Relaxed structures: TiV2O4

In TiV2O4, every Ti atom was replaced by Zr or Hf. Each began in the structure of TiV2O4, and the atoms and the lattice relaxed within its symmetry.

TiV2O4 (Imma), spin-polarized, relaxed in PBEsol:
{"group": "Imma", "cell": {"a": 6.015, "b": 6.019, "c": 8.084}, "sites": [["O", "8h", 0, 0.0142, 0.7454], ["O", "8i", 0.2357, 0.25, 0.0046], ["Ti", "4e", 0, 0.25, 0.375], ["V", "4a", 0, 0, 0], ["V", "4d", 0.25, 0.25, 0.75]]}

TiV2O4 (started in Imma), spin-polarized, relaxed in r2SCAN:
{"group": "I4_1/amd", "origin": 2, "cell": {"a": 6.04, "c": 8.344}, "sites": [["O", "16h", 0, 0.0056, 0.7479], ["Ti", "4b", 0, 0.25, 0.375], ["V", "8c", 0, 0, 0]]}

ZrV2O4 (Imma), spin-polarized, relaxed in PBEsol:
{"group": "Imma", "cell": {"a": 6.577, "b": 6.579, "c": 6.491}, "sites": [["O", "8h", 0, 0.0639, 0.688], ["O", "8i", 0.186, 0.25, 0.0621], ["V", "4a", 0, 0, 0], ["V", "4d", 0.25, 0.25, 0.75], ["Zr", "4e", 0, 0.25, 0.3752]]}

ZrV2O4 (Imma), spin-polarized, relaxed in r2SCAN:
{"group": "Imma", "cell": {"a": 6.623, "b": 6.625, "c": 6.675}, "sites": [["O", "8h", 0, 0.0592, 0.6903], ["O", "8i", 0.1907, 0.25, 0.0598], ["V", "4a", 0, 0, 0], ["V", "4d", 0.25, 0.25, 0.75], ["Zr", "4e", 0, 0.25, 0.3748]]}

HfV2O4 (Imma), spin-polarized, relaxed in PBEsol:
{"group": "Imma", "cell": {"a": 6.559, "b": 6.559, "c": 6.479}, "sites": [["Hf", "4e", 0, 0.25, 0.3749], ["O", "8h", 0, 0.0631, 0.6859], ["O", "8i", 0.1869, 0.25, 0.0641], ["V", "4a", 0, 0, 0], ["V", "4d", 0.25, 0.25, 0.75]]}

HfV2O4 (Imma), spin-polarized, relaxed in r2SCAN:
{"group": "Imma", "cell": {"a": 6.603, "b": 6.604, "c": 6.644}, "sites": [["Hf", "4e", 0, 0.25, 0.3749], ["O", "8h", 0, 0.0588, 0.6879], ["O", "8i", 0.1912, 0.25, 0.0622], ["V", "4a", 0, 0, 0], ["V", "4d", 0.25, 0.25, 0.75]]}

ZrV2O4 (Imma), held on the lattice of TiV2O4, spin-polarized, relaxed in HSE06:
{"group": "Imma", "cell": {"a": 6.037, "b": 6.038, "c": 8.411}, "sites": [["O", "8h", 0, 0.0158, 0.7531], ["O", "8i", 0.2344, 0.25, 0.9969], ["V", "4a", 0, 0, 0], ["V", "4d", 0.25, 0.25, 0.75], ["Zr", "4e", 0, 0.25, 0.3747]]}

ZrV2O4 (Imma), held on the lattice of TiV2O4, spin-polarized, relaxed in PBEsol:
{"group": "Imma", "cell": {"a": 6.014, "b": 6.019, "c": 8.084}, "sites": [["O", "8h", 0, 0.028, 0.7485], ["O", "8i", 0.2219, 0.25, 0.0015], ["V", "4a", 0, 0, 0], ["V", "4d", 0.25, 0.25, 0.75], ["Zr", "4e", 0, 0.25, 0.375]]}

ZrV2O4 (Imma), held on the lattice of TiV2O4, spin-polarized, relaxed in r2SCAN:
{"group": "Imma", "cell": {"a": 6.041, "b": 6.041, "c": 8.34}, "sites": [["O", "8h", 0, 0.0197, 0.7524], ["O", "8i", 0.2304, 0.25, 0.9976], ["V", "4a", 0, 0, 0], ["V", "4d", 0.25, 0.25, 0.75], ["Zr", "4e", 0, 0.25, 0.375]]}
